Relaxed structures: DyNiSb

Films of DyNiSb with (110) faces were cut to different thicknesses. Each has the bulk's composition, and bare surfaces. The in-plane lattice was held at the bulk's, and all atoms relaxed.

DyNiSb (F-43m), spin-polarized, relaxed in LDA+U (our DFT code):
{"group": "F-43m", "cell": {"a": 6.202}, "sites": [["Dy", "4b", 0, 0, 0.5], ["Ni", "4d", 0.25, 0.25, 0.75], ["Sb", "4a", 0, 0, 0]]}

The (110) surface of DyNiSb (F-43m), 4.4 Å film, spin-polarized, relaxed in PBEsol (VASP):
6
Lattice="6.2718 0 0 0 4.4348 0 0 0 15.2174" pbc="T T F"
Dy 6.236 2.217 6.391
Sb 3.054 2.217 6.587
Ni 1.686 0 6.756
Ni 4.822 2.217 8.462
Sb 6.19 0 8.63
Dy 3.1 0 8.826
